Relaxed structures: LiFeO3

Films of LiFeO3 with (100) faces were cut to different thicknesses. Each has the bulk's composition, and bare surfaces. Indices refer to the conventional cell of the ordered crystal (Pnna). The in-plane lattice was held at the bulk's, and all atoms relaxed.

LiFeO3 (Pnna), spin-polarized, not the ground state, relaxed in r2SCAN:
{"group": "Pnna", "cell": {"a": 4.776, "b": 4.743, "c": 7.885}, "sites": [["Fe", "4c", 0.25, 0, 0.406], ["Li", "4c", 0.25, 0, 0.8036], ["O", "4d", 0.1013, 0.25, 0.25], ["O", "8e", 0.0724, 0.1991, 0.5782]]}

LiFeO3 (Pnna), spin-polarized, not the ground state, relaxed in PBEsol:
{"group": "Pnna", "cell": {"a": 4.762, "b": 4.763, "c": 7.861}, "sites": [["Fe", "4c", 0.25, 0, 0.4057], ["Li", "4c", 0.25, 0, 0.8047], ["O", "4d", 0.1017, 0.25, 0.25], ["O", "8e", 0.0728, 0.1983, 0.5785]]}

The (100) surface of LiFeO3 (Pnna), 4.8 Å film, spin-polarized, not the ground state, relaxed in r2SCAN:
20
Lattice="4.7432 0 0 0 7.8846 0 0 0 17.0687" pbc="T T F"
O 3.199 0.516 6.498
O 3.916 3.427 6.498
O 3.557 5.913 6.657
Fe 4.568 4.674 7.387
Fe 2.547 7.153 7.387
Li 4.608 1.512 7.47
Li 2.507 2.431 7.47
O 1.186 5.913 7.858
O 1.399 0.629 8.148
O 0.973 3.314 8.148
O 3.771 4.571 8.921
O 3.344 7.256 8.921
O 3.557 1.971 9.211
Li 2.237 5.454 9.598
Li 0.135 6.373 9.598
Fe 2.196 0.732 9.681
Fe 0.175 3.211 9.681
O 1.186 1.971 10.411
O 0.827 4.458 10.57
O 1.545 7.369 10.57

The (100) surface of LiFeO3 (Pnna), 4.8 Å film, spin-polarized, not the ground state, relaxed in PBEsol:
20
Lattice="4.7626 0 0 0 7.8608 0 0 0 17.0687" pbc="T T F"
O 3.032 0.549 6.472
O 4.112 3.381 6.472
O 3.572 5.896 6.611
Li 4.591 1.361 7.44
Li 2.553 2.57 7.44
Fe 4.589 4.688 7.38
Fe 2.554 7.103 7.38
O 1.191 5.896 7.741
O 1.355 0.558 8.212
O 1.027 3.372 8.212
O 3.736 4.489 8.857
O 3.408 7.302 8.857
O 3.572 1.965 9.327
Li 2.21 5.291 9.628
Li 0.172 6.5 9.628
Fe 2.208 0.757 9.688
Fe 0.173 3.173 9.688
O 1.191 1.965 10.458
O 0.651 4.479 10.597
O 1.731 7.312 10.597

The (100) surface of LiFeO3 (Pnna), 7.1 Å film, spin-polarized, not the ground state, relaxed in r2SCAN:
30
Lattice="4.7432 0 0 0 7.8846 0 0 0 19.4498" pbc="T T F"
O 3.158 0.508 6.471
O 3.957 3.434 6.471
O 3.557 5.913 6.699
Li 4.642 1.441 7.395
Li 2.473 2.501 7.395
Fe 4.604 4.662 7.395
Fe 2.511 7.165 7.395
O 1.186 5.913 7.824
O 1.435 0.615 8.2
O 0.937 3.328 8.2
O 3.758 4.558 8.926
O 3.356 7.269 8.926
O 3.557 1.971 8.984
Fe 2.372 0.779 9.725
Fe 0 3.163 9.725
Li 2.372 5.564 9.725
Li 0 6.263 9.725
O 1.186 1.971 10.466
O 0.985 4.558 10.524
O 1.387 7.269 10.524
O 3.308 0.615 11.25
O 3.807 3.328 11.25
O 3.557 5.913 11.626
Li 0.102 1.441 12.055
Li 2.27 2.501 12.055
Fe 0.139 4.662 12.055
Fe 2.232 7.165 12.055
O 1.186 5.913 12.751
O 1.585 0.508 12.979
O 0.787 3.434 12.979

The (100) surface of LiFeO3 (Pnna), 7.1 Å film, spin-polarized, not the ground state, relaxed in PBEsol:
30
Lattice="4.7626 0 0 0 7.8608 0 0 0 19.4498" pbc="T T F"
O 2.98 0.516 6.426
O 4.164 3.414 6.426
O 3.572 5.896 6.634
Li 4.652 1.372 7.426
Li 2.492 2.558 7.426
Fe 4.626 4.684 7.371
Fe 2.518 7.108 7.371
O 1.191 5.896 7.462
O 1.395 0.548 8.244
O 0.986 3.383 8.244
O 3.811 4.583 8.892
O 3.332 7.208 8.892
O 3.572 1.965 8.961
Fe 2.381 0.784 9.725
Fe 0 3.147 9.725
Li 2.381 5.428 9.725
Li 0 6.364 9.725
O 1.191 1.965 10.489
O 0.951 4.583 10.558
O 1.43 7.208 10.558
O 3.367 0.548 11.205
O 3.777 3.383 11.205
Li 0.11 1.372 12.024
Li 2.271 2.558 12.024
O 3.572 5.896 11.988
Fe 0.137 4.684 12.079
Fe 2.245 7.108 12.079
O 1.191 5.896 12.815
O 1.783 0.516 13.024
O 0.598 3.414 13.024

The (100) surface of LiFeO3 (Pnna), 9.5 Å film, spin-polarized, not the ground state, relaxed in r2SCAN:
40
Lattice="4.7432 0 0 0 7.8846 0 0 0 21.8309" pbc="T T F"
O 3.154 0.512 6.47
O 3.961 3.43 6.47
O 3.557 5.913 6.691
Li 4.632 1.443 7.405
Li 2.483 2.499 7.405
Fe 4.604 4.663 7.388
Fe 2.511 7.164 7.388
O 1.186 5.913 7.809
O 1.422 0.607 8.2
O 0.95 3.336 8.2
O 3.763 4.554 8.917
O 3.351 7.273 8.917
O 3.557 1.971 9
Fe 2.344 0.76 9.724
Fe 0.027 3.182 9.724
Li 2.344 5.52 9.718
Li 0.027 6.307 9.718
O 1.186 1.971 10.457
O 0.94 4.567 10.571
O 1.431 7.26 10.571
O 3.312 0.624 11.26
O 3.803 3.318 11.26
O 3.557 5.913 11.374
Li 4.716 1.577 12.113
Li 2.399 2.365 12.113
Fe 4.716 4.702 12.107
Fe 2.399 7.124 12.107
O 1.186 5.913 12.831
O 1.392 0.612 12.914
O 0.98 3.331 12.914
O 3.793 4.549 13.631
O 3.322 7.278 13.631
O 3.557 1.971 14.022
Fe 2.232 0.721 14.443
Fe 0.139 3.221 14.443
Li 2.26 5.385 14.426
Li 0.111 6.442 14.426
O 1.186 1.971 15.14
O 0.782 4.455 15.361
O 1.589 7.372 15.361

The (100) surface of LiFeO3 (Pnna), 9.5 Å film, spin-polarized, not the ground state, relaxed in PBEsol:
40
Lattice="4.7626 0 0 0 7.8608 0 0 0 21.8309" pbc="T T F"
O 2.962 0.477 6.383
O 4.182 3.453 6.383
O 3.572 5.896 6.609
Fe 4.632 4.695 7.36
O 1.191 5.896 7.362
Fe 2.512 7.096 7.36
Li 4.595 1.227 7.461
Li 2.549 2.703 7.461
O 1.387 0.51 8.228
O 0.994 3.42 8.228
O 3.781 4.565 8.858
O 3.363 7.226 8.858
O 3.572 1.965 8.955
Fe 2.353 0.752 9.706
Fe 0.028 3.178 9.706
Li 2.421 5.417 9.907
Li 4.723 6.374 9.907
O 1.191 1.965 10.413
O 0.918 4.569 10.578
O 1.464 7.222 10.578
O 3.299 0.639 11.253
O 3.845 3.292 11.253
O 3.572 5.896 11.418
Li 0.04 1.487 11.924
Li 2.341 2.443 11.924
Fe 4.734 4.683 12.125
Fe 2.41 7.108 12.125
O 1.191 5.896 12.876
O 1.399 0.635 12.973
O 0.982 3.295 12.973
O 3.768 4.441 13.603
O 3.375 7.351 13.603
Li 2.213 5.158 14.369
Li 0.168 6.633 14.369
Fe 2.251 0.765 14.471
O 3.572 1.965 14.469
Fe 0.13 3.165 14.471
O 1.191 1.965 15.222
O 0.581 4.408 15.448
O 1.8 7.383 15.448
